Relaxed structures: Mg3Cd5S8

One point defect at a time was put into Mg3Cd5S8: Mg vacancy (site 2 of 3); Mg-on-Cd antisite (site 2 of 5). The perfect cell has 48 atoms. Its lattice was held, and the atoms relaxed.

A neutral Mg vacancy (site 2 of 3) in Mg3Cd5S8 (R3m), 48-atom cell, spin-polarized, relaxed in r2SCAN (VASP):
47
Lattice="-6.1499 3.5507 0 6.1499 3.5507 0 -2.05 -1.1836 -26.7692" pbc="T T T"
S -4.101 2.366 -24.253
S -0.001 2.367 -24.254
S 4.098 2.367 -24.253
Cd -2.051 1.183 -23.345
Cd 2.049 1.183 -23.345
Cd -0.001 4.734 -23.345
S -2.052 1.182 -20.794
S 2.047 1.182 -20.794
S -0.003 4.733 -20.794
Mg -6.152 3.549 -20.06
Mg -2.053 3.55 -20.06
Mg 2.047 3.549 -20.06
S -0.009 0 -17.616
S -2.054 3.543 -17.616
S 2.053 3.553 -17.617
Cd -4.098 2.363 -16.67
Cd -0.008 2.362 -16.679
Cd 4.097 2.371 -16.67
S -4.24 2.443 -14.177
S 0.166 2.463 -14.184
S -2.054 5.758 -14.177
Mg -4.092 4.723 -13.328
Mg -0.006 4.747 -13.328
S -2.044 1.187 -11.192
S -4.099 4.734 -10.9
S 0 4.735 -10.9
Cd -0.084 0.049 -10.12
Cd -2.049 3.454 -10.12
Cd 2.139 3.602 -10.131
S -0.011 0.007 -7.562
S -2.049 3.538 -7.562
S 2.062 3.558 -7.569
Cd -4.107 2.37 -6.661
Cd 0.01 2.373 -6.661
Cd -2.051 5.911 -6.661
S -4.103 2.368 -4.107
S 0.003 2.369 -4.107
S -2.05 5.915 -4.107
Mg -2.05 1.184 -3.385
Mg 2.05 1.183 -3.374
Mg 0 4.734 -3.374
S -2.05 1.183 -0.939
S 2.05 1.183 -0.931
S 0 4.734 -0.931
Cd -0.002 0.001 -0.027
Cd -2.05 3.549 -0.027
Cd 2.051 3.551 -0.028

A neutral Mg vacancy (site 2 of 3) in Mg3Cd5S8 (R3m), 48-atom cell, spin-polarized, relaxed in PBEsol (VASP):
47
Lattice="-6.1207 3.5338 0 6.1207 3.5338 0 -2.0402 -1.1779 -26.5561" pbc="T T T"
S -4.08 2.355 -24.055
S 0 2.356 -24.055
S 4.08 2.357 -24.055
Cd -2.04 1.178 -23.156
Cd 2.04 1.178 -23.159
Cd 0 4.712 -23.159
S -2.04 1.178 -20.63
S 2.04 1.178 -20.633
S 0 4.712 -20.633
Mg -6.119 3.533 -19.886
Mg -2.04 3.536 -19.886
Mg 2.039 3.533 -19.886
S -0.002 0.001 -17.442
S -2.04 3.532 -17.442
S 2.042 3.535 -17.443
Cd -4.074 2.352 -16.497
Cd -0.007 2.352 -16.498
Cd 4.08 2.364 -16.497
S -4.129 2.383 -14.027
S 0.054 2.387 -14.029
S -2.041 5.834 -14.027
Mg -4.079 4.71 -13.281
Mg -0.001 4.714 -13.281
S -2.038 1.179 -11.114
S 2.041 1.178 -10.821
S 0.001 4.712 -10.821
Cd -0.085 0.05 -10.067
Cd -2.04 3.435 -10.067
Cd 2.128 3.584 -10.069
S -0.01 0.006 -7.522
S -2.04 3.522 -7.522
S 2.05 3.54 -7.523
Cd -4.087 2.359 -6.632
Cd 0.007 2.36 -6.632
Cd -2.041 5.882 -6.632
S -4.084 2.357 -4.1
S 0.002 2.357 -4.1
S -2.041 5.886 -4.1
Mg -2.041 1.178 -3.365
Mg 2.04 1.177 -3.357
Mg -0.001 4.711 -3.357
S -2.041 1.177 -0.918
S 2.039 1.177 -0.912
S -0.001 4.711 -0.912
Cd -0.002 0 -0.021
Cd -2.041 3.532 -0.021
Cd 2.04 3.534 -0.021

A neutral Mg-on-Cd antisite (site 2 of 5) in Mg3Cd5S8 (R3m), 48-atom cell, relaxed in r2SCAN (VASP):
48
Lattice="-6.1499 3.5507 0 6.1499 3.5507 0 -2.05 -1.1836 -26.7692" pbc="T T T"
Cd -2.05 -1.175 -26.754
Cd -4.092 2.363 -26.754
Cd -0.007 2.363 -26.755
S -4.036 2.33 -24.208
S -0.064 2.33 -24.208
S 4.1 2.44 -24.208
Mg -2.05 1.184 -23.36
Cd 2.05 1.184 -23.358
Cd 0 4.734 -23.358
S -2.05 1.184 -20.899
S 2.05 1.184 -20.805
S 0 4.734 -20.805
Mg -0.013 0.007 -20.096
Mg -2.05 3.536 -20.096
Mg 2.063 3.558 -20.096
S -0.006 0.003 -17.65
S -2.05 3.544 -17.65
S 2.055 3.554 -17.65
Cd -4.105 2.37 -16.732
Cd 0.004 2.37 -16.732
Cd -2.05 5.913 -16.732
S -4.101 2.368 -14.18
S 0.001 2.368 -14.18
S -2.05 5.916 -14.18
Mg -2.05 1.183 -13.448
Mg 2.05 1.184 -13.444
Mg 0 4.734 -13.444
S -2.05 1.183 -11.001
S 2.05 1.183 -10.998
S 0 4.735 -10.998
Cd -0.001 0.001 -10.09
Cd -2.05 3.55 -10.09
Cd 2.05 3.551 -10.089
S 0 0.001 -7.544
S -2.049 3.55 -7.544
S 2.049 3.55 -7.544
Cd -4.1 2.367 -6.635
Cd 0 2.367 -6.629
Cd 4.1 2.367 -6.635
S -4.1 2.367 -4.081
S 0 2.367 -4.074
S 4.1 2.367 -4.081
Mg -2.052 1.183 -3.344
Mg -4.098 4.733 -3.344
Mg 0 4.736 -3.344
S -2.057 1.179 -0.898
S -4.092 4.73 -0.898
S 0 4.743 -0.898

A neutral Mg-on-Cd antisite (site 2 of 5) in Mg3Cd5S8 (R3m), 48-atom cell, relaxed in PBEsol (VASP):
48
Lattice="-6.1207 3.5338 0 6.1207 3.5338 0 -2.0402 -1.1779 -26.5561" pbc="T T T"
Cd -2.04 -1.172 -26.548
Cd -4.075 2.353 -26.548
Cd -0.005 2.353 -26.548
S -4.031 2.327 -24.023
S -0.049 2.327 -24.023
S 4.081 2.413 -24.023
Mg -2.04 1.178 -23.188
Cd 2.04 1.178 -23.182
Cd 0 4.712 -23.182
S -2.04 1.178 -20.733
S 2.04 1.178 -20.651
S 0 4.712 -20.651
Mg -0.012 0.007 -19.936
Mg -2.04 3.52 -19.936
Mg 2.052 3.541 -19.936
S -0.004 0.002 -17.491
S -2.04 3.529 -17.491
S 2.044 3.536 -17.491
Cd -4.084 2.358 -16.598
Cd 0.003 2.358 -16.597
Cd -2.04 5.886 -16.598
S -4.081 2.356 -14.07
S 0.001 2.356 -14.07
S -2.04 5.889 -14.07
Mg -2.04 1.178 -13.336
Mg 2.04 1.178 -13.334
Mg 0 4.712 -13.334
S -2.041 1.178 -10.89
S 2.04 1.178 -10.888
S 0 4.712 -10.888
Cd -0.001 0.001 -10.003
Cd -2.04 3.533 -10.003
Cd 2.04 3.534 -10.003
S 0 0.001 -7.479
S -2.039 3.533 -7.479
S 2.04 3.533 -7.479
Cd -4.08 2.356 -6.591
Cd 0 2.356 -6.587
Cd 4.081 2.356 -6.591
S -4.08 2.356 -4.061
S 0 2.356 -4.057
S 4.081 2.356 -4.061
Mg -2.041 1.177 -3.325
Mg -4.079 4.711 -3.325
Mg 0 4.713 -3.325
S -2.046 1.175 -0.88
S -4.075 4.709 -0.88
S 0 4.718 -0.88
